Relaxed structures: CsC2N5

In CsC2N5, one C atom in 8 (2-fold site) was replaced by B, Al or Ge. All runs used one cell of 32 atoms, in which the atoms and the lattice relaxed.

CsC2N5 (C2/c), relaxed in PBEsol:
{"group": "C2/c", "cell": {"a": 8.376, "b": 10.988, "c": 7.024, "beta": 121.16}, "sites": [["C", "4e", 0, 0.2934, 0.75], ["C", "4e", 0, 0.422, 0.75], ["Cs", "4e", 0, 0.1102, 0.25], ["N", "4e", 0, 0.1875, 0.75], ["N", "8f", 0.0883, 0.3961, 0.277], ["N", "8f", 0.149, 0.4904, 0.7957]]}

CsC2N5 (C2/c), relaxed in HISS:
{"group": "C2/c", "cell": {"a": 8.437, "b": 10.99, "c": 7.35, "beta": 121.64}, "sites": [["C", "4e", 0, 0.2954, 0.75], ["C", "4e", 0, 0.4241, 0.75], ["Cs", "4e", 0, 0.1081, 0.25], ["N", "4e", 0, 0.1917, 0.75], ["N", "8f", 0.0871, 0.3967, 0.2791], ["N", "8f", 0.1473, 0.4914, 0.7993]]}

CsC2N5 (C2/c), relaxed in HSE06 (doubtful: it relaxed to a cell whose proportions differ from the given one's by over 8%):
{"group": "C2/c", "cell": {"a": 8.493, "b": 11.06, "c": 7.559, "beta": 121.62}, "sites": [["C", "4e", 0, 0.2958, 0.75], ["C", "4e", 0, 0.4239, 0.75], ["Cs", "4e", 0, 0.1069, 0.25], ["N", "4e", 0, 0.1918, 0.75], ["N", "8f", 0.088, 0.3968, 0.2813], ["N", "8f", 0.1488, 0.4912, 0.8031]]}

B substituting for C (2-fold site) in CsC2N5 (C2/c), 1 in 8, spin-polarized, relaxed in r2SCAN:
32
Lattice="-0.6534 -5.5745 -5.912 -0.6534 5.5745 -5.912 8.462 0 0.0201" pbc="T T T"
N 1.37 -1.215 -10.469
N 0.934 0.019 -10.542
C 2.03 0.795 -10.338
Cs 6.261 1.272 -10.328
N 2.69 -1.215 -10.208
N 3.125 0.019 -10.135
N -0.838 -0.122 -7.625
N -0.398 1.129 -7.553
N 4.449 2.145 -7.462
Cs 4.488 -1.249 -7.353
C 0.252 -0.86 -7.369
C 4.456 3.302 -7.431
N 0.264 -3.429 -7.303
C 0.257 -2.273 -7.334
N 0.893 1.139 -7.27
N 1.339 -0.107 -7.145
N 5.835 0.152 -4.695
N 6.275 -1.096 -4.581
B 2.683 -3.294 -4.426
N 2.683 -1.985 -4.426
C 6.914 0.898 -4.416
Cs 2.683 1.211 -4.426
C 6.914 2.311 -4.416
N 6.914 3.468 -4.416
N 7.553 -1.096 -4.252
N 7.993 0.152 -4.138
N 4.027 -0.107 -1.708
N 4.474 1.139 -1.583
Cs 0.879 -1.249 -1.5
C 5.115 -0.86 -1.484
N 5.764 1.129 -1.3
N 6.205 -0.122 -1.227

B substituting for C (2-fold site) in CsC2N5 (C2/c), 1 in 8, spin-polarized, relaxed in PBEsol:
32
Lattice="-0.6044 -5.5206 -5.9509 -0.6044 5.5206 -5.9509 8.4293 0 -0.0463" pbc="T T T"
N 1.438 -1.2 -10.557
N 1.002 0.032 -10.62
Cs 6.318 1.238 -10.455
C 2.103 0.814 -10.431
N 2.769 -1.2 -10.306
N 3.205 0.032 -10.243
N 7.643 -0.117 -7.722
N -0.334 1.13 -7.611
N 4.529 2.076 -7.577
C 4.521 3.24 -7.543
C 0.29 -2.281 -7.369
Cs 4.52 -1.23 -7.41
C 0.298 -0.868 -7.411
N 0.282 -3.444 -7.335
N 0.959 1.13 -7.325
N 1.394 -0.118 -7.191
N 5.843 0.148 -4.788
N 6.283 -1.1 -4.672
B 2.708 -3.215 -4.481
N 2.708 -1.907 -4.481
C 6.922 0.898 -4.504
Cs 2.708 1.184 -4.481
C 6.922 2.311 -4.504
N 6.922 3.475 -4.504
N 7.562 -1.1 -4.336
N 8.002 0.148 -4.219
N 4.021 -0.118 -1.77
Cs 0.896 -1.23 -1.551
C 5.117 -0.868 -1.55
N 4.456 1.13 -1.636
N 6.202 -0.117 -1.286
N 5.749 1.13 -1.35

B substituting for C (2-fold site) in CsC2N5 (C2/c), 1 in 8, spin-polarized, relaxed in HISS:
32
Lattice="-0.4816 -5.5238 -6.2177 -0.4816 5.5238 -6.2177 8.4825 0 -0.2271" pbc="T T T"
N 1.258 -0.051 -11.156
Cs 6.579 1.228 -11.08
C 2.338 0.712 -10.966
N 2.982 -1.271 -10.849
N 3.418 -0.051 -10.776
N 4.734 2.158 -8.138
C 4.71 3.295 -8.057
N -0.587 -0.078 -8.039
N -0.132 1.149 -8.013
Cs 4.737 -1.177 -7.924
C 0.472 -0.817 -7.753
C 0.448 -2.228 -7.658
N 1.134 1.149 -7.728
N 0.424 -3.366 -7.576
N 1.553 -0.08 -7.555
N 6.011 0.149 -5.182
N 6.441 -1.08 -5.051
C 7.061 0.889 -4.862
C 7.061 2.304 -4.862
N 7.061 3.444 -4.862
N 2.175 4.252 -4.866
B 2.82 -3.324 -4.748
N 2.82 -2.024 -4.748
N 7.681 -1.08 -4.673
Cs 2.82 1.128 -4.748
N 8.11 0.149 -4.542
N 4.086 -0.08 -1.942
N 4.506 1.149 -1.769
C 5.167 -0.817 -1.744
Cs 0.903 -1.177 -1.572
N 6.226 -0.078 -1.458
N 5.771 1.149 -1.484

B substituting for C (2-fold site) in CsC2N5 (C2/c), 1 in 8, spin-polarized, relaxed in HSE06 (doubtful: it relaxed to a cell whose proportions differ from the given one's by over 8%):
32
Lattice="-0.4397 -5.5548 -6.4305 -0.4397 5.5548 -6.4305 8.5354 0 -0.2922" pbc="T T T"
N 1.349 -0.054 -11.595
Cs 6.699 1.234 -11.509
C 2.431 0.718 -11.363
N 3.081 -1.28 -11.22
N 3.514 -0.054 -11.131
N 4.852 2.168 -8.466
C 4.812 3.315 -8.377
N -0.528 -0.08 -8.344
N -0.064 1.154 -8.311
Cs 4.831 -1.167 -8.231
C 0.529 -0.828 -8.023
N 1.206 1.148 -7.989
C 0.49 -2.24 -7.919
N 0.451 -3.387 -7.83
N 1.618 -0.091 -7.798
N 6.093 0.162 -5.443
N 6.52 -1.077 -5.294
C 7.139 0.907 -5.079
C 7.139 2.323 -5.079
N 7.139 3.474 -5.079
N 2.222 4.275 -5.076
B 2.871 -3.349 -4.932
N 2.871 -2.043 -4.932
N 7.757 -1.077 -4.863
Cs 2.871 1.105 -4.932
N 8.184 0.162 -4.714
N 4.124 -0.091 -2.067
N 4.536 1.148 -1.876
C 5.213 -0.828 -1.842
Cs 0.911 -1.167 -1.634
N 5.806 1.154 -1.554
N 6.27 -0.08 -1.521

Al substituting for C (2-fold site) in CsC2N5 (C2/c), 1 in 8, spin-polarized, relaxed in r2SCAN:
32
Lattice="-0.8717 -5.5852 -5.8268 -0.3407 5.8249 -6.1051 8.7591 0.386 -0.0686" pbc="T T T"
N 0.856 -0.047 -10.772
C 1.934 0.752 -10.615
Cs 6.778 1.802 -10.593
N 1.214 -1.244 -10.276
N 2.937 0.056 -10.04
N 2.453 -1.18 -9.845
N 4.878 2.756 -8.231
C 4.915 3.901 -8.089
N 7.946 0.374 -7.698
N -0.587 1.293 -7.7
Cs 4.7 -0.668 -7.526
N 0.675 1.552 -7.387
C 0.372 -0.512 -7.257
N 1.316 0.437 -7.103
N 3.715 -4.26 -6.87
N 5.043 -4.226 -6.875
C 0.697 -1.834 -6.949
N 1.134 -2.842 -6.578
Al 2.629 -3.348 -5.368
N 6.198 0.652 -4.888
N 3.1 -1.733 -4.786
N 6.662 -0.583 -4.721
C 7.241 1.435 -4.569
C 7.207 2.849 -4.616
N 7.177 4.004 -4.646
Cs 2.897 1.282 -4.451
N 7.918 -0.54 -4.319
N 8.322 0.725 -4.21
Cs 1.195 -1.294 -1.819
C 5.268 -0.541 -1.684
N 4.148 0.141 -1.455
N 6.374 0.194 -1.446

Ge substituting for C (2-fold site) in CsC2N5 (C2/c), 1 in 8, relaxed in r2SCAN:
32
Lattice="-0.724 -5.7452 -5.883 -0.724 5.7452 -5.883 8.4627 0 0.1177" pbc="T T T"
N 0.821 -0.235 -10.515
C 1.907 0.498 -10.251
Cs 6.138 1.299 -10.192
N 2.548 -1.488 -10.094
N 2.992 -0.235 -9.987
N -0.897 -0.07 -7.629
N -0.457 1.182 -7.649
N 4.341 2.393 -7.521
N 0.836 1.212 -7.367
C 4.341 3.547 -7.424
Cs 4.41 -1.283 -7.256
C 0.194 -0.789 -7.32
C 0.196 -2.198 -7.195
N 1.281 -0.021 -7.152
N 0.196 -3.352 -7.098
N 4.994 -4.563 -6.97
N 5.799 0.141 -4.646
N 6.233 -1.108 -4.509
N 1.989 4.257 -4.525
Ge 2.631 -3.381 -4.368
N 2.631 -1.755 -4.368
Cs 2.631 1.219 -4.368
C 6.862 0.888 -4.309
C 6.862 2.303 -4.309
N 6.862 3.46 -4.309
N 7.491 -1.108 -4.11
N 7.925 0.141 -3.972
N 3.98 -0.021 -1.585
Cs 0.851 -1.283 -1.48
C 5.067 -0.789 -1.417
N 4.425 1.212 -1.37
N 6.158 -0.07 -1.107

Ge substituting for C (2-fold site) in CsC2N5 (C2/c), 1 in 8, relaxed in PBEsol:
32
Lattice="-0.6872 -5.6928 -5.9021 -0.6872 5.6928 -5.9021 8.4313 0 0.069" pbc="T T T"
N 0.873 -0.3 -10.574
C 1.959 0.434 -10.303
Cs 6.175 1.255 -10.268
N 2.601 -1.554 -10.142
N 3.046 -0.3 -10.032
N -0.848 -0.048 -7.662
N -0.394 1.196 -7.748
N 4.395 2.365 -7.695
C 4.379 3.521 -7.555
N 0.905 1.224 -7.487
Cs 4.427 -1.261 -7.279
C 0.241 -0.769 -7.333
N 1.341 -0.002 -7.217
C 0.227 -2.172 -7.149
N 5 -4.497 -6.955
N 0.21 -3.328 -7.009
N 5.803 0.17 -4.72
N 6.235 -1.079 -4.576
N 2.005 4.139 -4.561
Ge 2.646 -3.387 -4.401
N 2.646 -1.753 -4.401
C 6.862 0.922 -4.366
Cs 2.646 1.153 -4.401
C 6.862 2.337 -4.366
N 6.862 3.501 -4.366
N 7.489 -1.079 -4.156
N 7.921 0.17 -4.012
N 3.952 -0.002 -1.585
Cs 0.866 -1.261 -1.523
C 5.052 -0.769 -1.469
N 4.387 1.224 -1.314
N 6.141 -0.048 -1.139

Ge substituting for C (2-fold site) in CsC2N5 (C2/c), 1 in 8, relaxed in HISS:
32
Lattice="-0.634 -5.6912 -6.0721 -0.634 5.6912 -6.0721 8.5459 0 -0.0181" pbc="T T T"
N 1.037 -0.302 -10.93
C 2.095 0.43 -10.633
Cs 6.368 1.244 -10.642
N 2.72 -1.534 -10.457
N 3.154 -0.302 -10.336
N -0.299 1.172 -8.011
N 4.561 2.407 -8.02
N -0.753 -0.049 -7.905
C 4.537 3.536 -7.857
N 0.972 1.202 -7.74
C 0.31 -0.756 -7.552
Cs 4.547 -1.247 -7.513
N 1.393 -0.001 -7.442
C 0.288 -2.155 -7.337
N 5.123 -4.519 -7.183
N 0.263 -3.284 -7.174
N 5.973 0.172 -4.95
N 6.394 -1.058 -4.795
N 2.105 4.157 -4.736
Ge 2.729 -3.409 -4.561
N 2.729 -1.805 -4.561
C 7.002 0.913 -4.57
Cs 2.729 1.126 -4.561
C 7.002 2.329 -4.57
N 7.002 3.47 -4.57
N 7.61 -1.058 -4.345
N 8.031 0.172 -4.19
N 4.066 -0.001 -1.679
Cs 0.912 -1.247 -1.609
C 5.148 -0.756 -1.569
N 4.487 1.202 -1.382
N 6.211 -0.049 -1.217

Ge substituting for C (2-fold site) in CsC2N5 (C2/c), 1 in 8, relaxed in HSE06:
32
Lattice="-0.5903 -5.7237 -6.237 -0.5903 5.7237 -6.237 8.6134 0 -0.086" pbc="T T T"
N 1.135 -0.296 -11.27
Cs 6.504 1.248 -10.99
C 2.197 0.438 -10.947
N 2.824 -1.538 -10.756
N 3.259 -0.296 -10.624
N 4.689 2.407 -8.282
N -0.245 1.167 -8.227
N -0.707 -0.063 -8.129
C 4.656 3.545 -8.111
N 1.035 1.192 -7.938
Cs 4.644 -1.242 -7.764
C 0.359 -0.778 -7.764
N 1.453 -0.022 -7.638
C 0.328 -2.179 -7.546
N 5.229 -4.556 -7.43
N 0.295 -3.317 -7.375
N 6.06 0.193 -5.149
N 6.483 -1.047 -4.987
N 2.161 4.186 -4.901
C 7.094 0.938 -4.753
C 7.094 2.356 -4.753
N 7.094 3.507 -4.753
Ge 2.787 -3.418 -4.71
N 2.787 -1.799 -4.71
Cs 2.787 1.137 -4.71
N 7.705 -1.047 -4.519
N 8.128 0.193 -4.357
N 4.122 -0.022 -1.782
Cs 0.931 -1.242 -1.656
C 5.215 -0.778 -1.656
N 4.54 1.192 -1.482
N 6.281 -0.063 -1.291
